Crystal record: PtCuSn2 (P-3m1)

The starting structure is that of SnCu (P6_3/mmc), with half of the Cu replaced by Pt in one ordered arrangement.

Structure relaxed by LDA in the program GPAW. Also run on that structure: r2SCAN+rVV10 (VASP). Relaxed separately: the machine-learned potential PET-OMat-S and PBEsol (VASP).

Computing times, on virtual CPUs of a shared server
Method | k-points | One run
LDA (GPAW) | 11×11×8 | 2.2 min on 2 CPUs
PBEsol (VASP) | 11×11×8 | not given
r2SCAN+rVV10 (VASP) | 11×11×8 | not given
PET-OMat-S | n/a | under 1 s on 1 CPU
One run is the wall time to compute the 4-atom cell from scratch, at fixed geometry with those k-points, plus any analysis of its bands, orbitals and charges, which differs between methods.

The density of states is a broadened average over interpolated bands, and can be 20% or more from the value at the Fermi level itself. The Fermi velocity is from interpolated bands, which at times puts it 10 to 20% too low.

The crystal is trigonal (P-3m1). Its primitive cell in POSCAR format:
PtCuSn2
1.0
-2.0338 3.5226 0
-2.0338 -3.5226 0
0 0 5.1943
Cu Sn Pt
1 2 1
Direct
0 0 0.5
0.3333 0.6667 0.2546
0.6667 0.3333 0.7454
0 0 0

Property | Method and value
Formation energy (eV/atom) | LDA gives −0.357, PET-OMat-S gives −0.324, PBEsol gives −0.354
Volume per atom (Å³) | LDA gives 18.61, PET-OMat-S gives 20.13, PBEsol gives 19.22
Bulk modulus (GPa) | PET-OMat-S gives 98
Density of states at E_F (states/eV per atom) | LDA gives 0.34, r2SCAN+rVV10 gives 0.31, PBEsol gives 0.36
Shear modulus (GPa) | PET-OMat-S gives 23
Debye temperature from elasticity (K) | PET-OMat-S gives 186
Highest phonon at Γ (cm⁻¹) | PET-OMat-S gives 217
Mean Fermi velocity (10⁵ m/s) | LDA gives 9.8, r2SCAN+rVV10 gives 10.6, PBEsol gives 9.5

It has no band gap in LDA.

At 0 K, local-orbital WC in the program SIESTA finds no imaginary vibration at the zone centre.